Relaxed structures: SnMoS4

In SnMoS4, one S atom in 16 (next to 3 Mo) was replaced by P or Se. All runs used one cell of 24 atoms, in which the atoms and the lattice relaxed.

P substituting for S (next to 3 Mo) in SnMoS4 (P-6m2), 1 in 16, spin-polarized, relaxed in PBE+D3(BJ) (GPAW):
{"group": "P3m1", "cell": {"a": 6.757, "c": 11.588}, "sites": [["Mo", "1c", "2/3", "1/3", 0.9944], ["Mo", "3d", 0.1675, 0.3349, 0.9961], ["P", "1a", 0, 0, 0.8673], ["S", "1a", 0, 0, 0.1236], ["S", "1c", "2/3", "1/3", 0.3623], ["S", "1c", "2/3", "1/3", 0.6454], ["S", "3d", 0.0013, 0.5006, 0.8682], ["S", "3d", 0.1658, 0.3316, 0.6465], ["S", "3d", 0.1669, 0.3338, 0.3621], ["S", "3d", 0.5016, 0.0032, 0.1247], ["Sn", "1a", 0, 0, 0.503], ["Sn", "3d", 0.0003, 0.5001, 0.5037]]}

Se substituting for S (next to 3 Mo) in SnMoS4 (P-6m2), 1 in 16, relaxed in PBE+D3(BJ) (GPAW):
{"group": "P3m1", "cell": {"a": 6.749, "c": 11.907}, "sites": [["Mo", "1c", "2/3", "1/3", 0.002], ["Mo", "3d", 0.1688, 0.3376, 0.002], ["S", "1a", 0, 0, 0.1248], ["S", "1c", "2/3", "1/3", 0.3605], ["S", "1c", "2/3", "1/3", 0.6364], ["S", "3d", 0.0001, 0.5, 0.8761], ["S", "3d", 0.1657, 0.3314, 0.3618], ["S", "3d", 0.168, 0.336, 0.6374], ["S", "3d", 0.5002, 0.0005, 0.1282], ["Se", "1a", 0, 0, 0.8633], ["Sn", "1a", 0, 0, 0.5015], ["Sn", "3d", 0.5001, 0.0002, 0.4983]]}
